Relaxed structures: Ti3Pb

Films of Ti3Pb with (0001) faces were cut to different thicknesses. Each has the bulk's composition, and bare surfaces. The in-plane lattice was held at the bulk's, and all atoms relaxed.

Ti3Pb (P63/mmc), relaxed in PBEsol (Quantum ESPRESSO):
{"group": "P6_3/mmc", "cell": {"a": 5.904, "c": 4.745}, "sites": [["Pb", "2d", "1/3", "2/3", 0.75], ["Ti", "6h", 0.1611, 0.3223, 0.25]]}

The (0001) surface of Ti3Pb (P63/mmc), 4.7 Å film, relaxed in PBEsol (Quantum ESPRESSO):
8
Lattice="5.9037 0 0 -2.9518 5.1128 0 0 0 15.3725" pbc="T T F"
Pb 0 3.409 6.095
Ti 1.54 0.889 6.704
Ti 4.364 0.889 6.704
Ti 2.952 3.335 6.704
Ti 0 1.778 8.668
Ti -1.412 4.224 8.668
Ti 1.412 4.224 8.668
Pb 2.952 1.704 9.277

The (0001) surface of Ti3Pb (P63/mmc), 7.1 Å film, relaxed in PBEsol (Quantum ESPRESSO):
12
Lattice="5.9037 0 0 -2.9518 5.1128 0 0 0 17.745" pbc="T T F"
Pb 0 3.409 6.172
Ti 1.446 0.835 6.602
Ti 4.457 0.835 6.602
Ti 2.952 3.443 6.602
Ti 0 1.667 8.873
Pb 2.952 1.704 8.873
Ti -1.508 4.279 8.873
Ti 1.508 4.279 8.873
Ti 1.446 0.835 11.143
Ti 4.457 0.835 11.143
Ti 2.952 3.443 11.143
Pb 0 3.409 11.573

The (0001) surface of Ti3Pb (P63/mmc), 9.5 Å film, relaxed in PBEsol (Quantum ESPRESSO):
16
Lattice="5.9037 0 0 -2.9518 5.1128 0 0 0 20.1175" pbc="T T F"
Pb 0 3.409 6.141
Ti 1.5 0.866 6.632
Ti 4.403 0.866 6.632
Ti 2.952 3.38 6.632
Ti 0 1.648 8.777
Ti -1.525 4.289 8.777
Ti 1.525 4.289 8.777
Pb 2.952 1.704 8.988
Pb 0 3.409 11.13
Ti 1.427 0.824 11.34
Ti 4.477 0.824 11.34
Ti 2.952 3.465 11.34
Ti 0 1.733 13.485
Ti -1.451 4.246 13.485
Ti 1.451 4.246 13.485
Pb 2.952 1.704 13.976
